Trigonal Pb3Ge2S3Se2 from first principles

This crystal was modelled from Pb3Sn2S3Se2 (R3m; itself made from PbS by substitution) by replacing Sn by Ge.

We optimised the atoms and lattice with plane-wave HSE06 in our DFT code, keeping the symmetry. For comparison we relaxed it with r2SCAN (our DFT code) and the machine-learned potential PET-MAD-S 1.6.

Computing times, on virtual CPUs of a shared AMD EPYC server
Method | k-points | One run
HSE06 (our DFT code) | 7×7×7 | 86 s on 12 CPUs
HSE06 (VASP) | 4×4×4 | not given
r2SCAN (our DFT code) | 7×7×7 | 2.3 min on 1 CPU
OFR2 (VASP) | 7×7×7 | not given
r2SCANh+SOC (our DFT code) | 4×4×4 | 3.6 min on 12 CPUs
PET-MAD-S 1.6 | n/a | under 1 s on 1 CPU
One run is the wall time to compute the 10-atom cell from scratch, at fixed geometry with those k-points, plus any analysis of its bands, orbitals and charges, which differs between methods. Semilocal runs correct the energies, forces and stresses of HSE06 (VASP) for a coarse k-mesh, and a single run's time leaves them out.

Spin-orbit coupling is left out of the properties listed below, though the crystal holds Pb. The formation energy's elemental references include the S8 molecule.

Trigonal, R3m (No. 160, hexagonal axes), with a = 4.096 Å, c = 52.234 Å
S 3a (0, 0, 0.2999), 3a (0, 0, 0.5014), 3a (0, 0, 0.0983)
Se 3a (0, 0, 0.8943), 3a (0, 0, 0.6928)
Ge 3a (0, 0, 0.0001), 3a (0, 0, 0.2017)
Pb 3a (0, 0, 0.6038), 3a (0, 0, 0.8053), 3a (0, 0, 0.4022)

The polar vibrations of monochalcogenides of Ge, Sn or Pb are sensitive to the pseudopotential, the basis and, with a narrow gap or none, the k-mesh. Under one functional, two programs can differ on them by tens of cm⁻¹, and even on whether the cell is stable, so a difference between methods needn't come from the functional. At 0 K, PBEsol in our DFT code finds it unstable against strain.

Band gap (eV): HSE06 gives 0.87, r2SCAN gives 0.72
Formation energy (eV/atom): HSE06 gives −0.384, r2SCAN gives −0.450, PET-MAD-S 1.6 gives −0.461
Volume per atom (Å³): HSE06 gives 25.30, r2SCAN gives 25.44, PET-MAD-S 1.6 gives 25.29
Harmonic-mean electron mass (m_e): r2SCAN gives 0.227

In HSE06 the gap is direct; the valence edge is mainly S p, Se p and Pb s; the conduction edge is mainly Pb p and Ge p. PBEsol in our DFT code disagrees on the band gap, giving 0.14 eV. OFR2 typically makes a semiconductor's gap 1.0 eV too narrow. OFR2 in the program VASP disagrees on the band gap, giving 0.35 eV. mBJ+SOC in the program VASP has no result, as it failed a test of convergence.